Relaxed structures: Zr10Sn7

In Zr10Sn7, one Sn atom in 14 (6-fold site) was replaced by As, In or Pb. All runs used one cell of 34 atoms, in which the atoms and the lattice relaxed.

Zr10Sn7 (P-31m), relaxed in PBEsol (VASP):
{"group": "P-31m", "cell": {"a": 8.583, "c": 5.87}, "sites": [["Sn", "1b", 0, 0, 0.5], ["Sn", "6k", 0, 0.3865, 0.7415], ["Zr", "2c", "1/3", "2/3", 0], ["Zr", "2d", "1/3", "2/3", 0.5], ["Zr", "6k", 0, 0.2684, 0.2307]]}

As substituting for Sn (6-fold site) in Zr10Sn7 (P-31m), 1 in 14, relaxed in PBEsol (VASP):
{"group": "P-31m", "cell": {"a": 8.544, "c": 11.701}, "sites": [["As", "1a", 0, 0, 0], ["Sn", "1b", 0, 0, 0.5], ["Sn", "6k", 0, 0.3863, 0.6224], ["Sn", "6k", 0, 0.393, 0.1219], ["Zr", "2c", "1/3", "2/3", 0], ["Zr", "2d", "1/3", "2/3", 0.5], ["Zr", "4h", "1/3", "2/3", 0.2502], ["Zr", "6k", 0, 0.2558, 0.8705], ["Zr", "6k", 0, 0.2674, 0.3636]]}

In substituting for Sn (6-fold site) in Zr10Sn7 (P-31m), 1 in 14, relaxed in PBEsol (VASP):
{"group": "P-31m", "cell": {"a": 8.587, "c": 11.721}, "sites": [["In", "1a", 0, 0, 0], ["Sn", "1b", 0, 0, 0.5], ["Sn", "6k", 0, 0.3831, 0.12], ["Sn", "6k", 0, 0.3864, 0.6206], ["Zr", "2c", "1/3", "2/3", 0], ["Zr", "2d", "1/3", "2/3", 0.5], ["Zr", "4h", "1/3", "2/3", 0.2493], ["Zr", "6k", 0, 0.2684, 0.3649], ["Zr", "6k", 0, 0.2726, 0.8655]]}

Pb substituting for Sn (6-fold site) in Zr10Sn7 (P-31m), 1 in 14, relaxed in PBEsol (VASP):
{"group": "P-31m", "cell": {"a": 8.592, "c": 11.754}, "sites": [["Pb", "1a", 0, 0, 0], ["Sn", "1b", 0, 0, 0.5], ["Sn", "6k", 0, 0.3857, 0.1208], ["Sn", "6k", 0, 0.3867, 0.6202], ["Zr", "2c", "1/3", "2/3", 0], ["Zr", "2d", "1/3", "2/3", 0.5], ["Zr", "4h", "1/3", "2/3", 0.2501], ["Zr", "6k", 0, 0.2684, 0.3652], ["Zr", "6k", 0, 0.2711, 0.8639]]}
